Crystal record: Sr2TiNbS6 (P4/mmm)

Sr2TiNbS6 was built from Sr2TiNbO6 (P4/mmm; itself made from SrTiO3 by substitution) by replacing O by S.

Method
Quantum ESPRESSO relaxed the cell in PBE, with GBRV 1.5 ultrasoft PBE pseudopotentials, cutoffs of 40 Ry for the orbitals and 320 Ry for the density, and Gaussian smearing of 0.1 eV. A copy was also relaxed with the machine-learned potential SevenNet-0.

Computing times, on virtual CPUs of a shared server
Method | k-points | One run
PBE (Quantum ESPRESSO) | 7×7×4 | 1.7 min on 8 CPUs
r2SCAN (VASP) | 7×7×4 | not given
SevenNet-0 | n/a | under 1 s on 1 CPU
One run is the wall time to compute the 10-atom cell from scratch, at fixed geometry with those k-points, plus any analysis of its bands, orbitals and charges, which differs between methods.

A machine-learned potential finds that this structure, once disturbed, distorts and gains at least 77 meV per atom. The density of states is a broadened average over interpolated bands, and can be 20% or more from the value at the Fermi level itself. The orbitals' densities at the program's own Fermi level add up to more than the PBE density of states. Two such values in three are over 10% too low, and some by half. The formation energy's elemental references include the S8 molecule.

Properties
Property | PBE | SevenNet-0
Formation energy (eV/atom) | −1.439 | −1.385
Volume per atom (Å³) | 22.36 | 21.90
Bulk modulus (GPa) | n/a | 61
Density of states at E_F (states/eV per atom) | 0.23 | n/a
Highest phonon at Γ (cm⁻¹) | n/a | 368

It has no band gap in PBE, and the states at the Fermi level are mainly Nb d, Ti d and S p.

Stability
At 0 K, local-orbital PW91 in the program SIESTA finds a vibration that is very soft or unstable.

Structure
{"space_group": "P4/mmm (No. 123)", "abc_angstrom": [4.817, 4.817, 9.638], "angles": [90, 90, 90], "sites": [["S", "2f", 0, 0.5, 0], ["S", "2h", 0.5, 0.5, 0.2478], ["S", "2e", 0, 0.5, 0.5], ["Ti", "1c", 0.5, 0.5, 0], ["Sr", "2g", 0, 0, 0.2352], ["Nb", "1d", 0.5, 0.5, 0.5]]}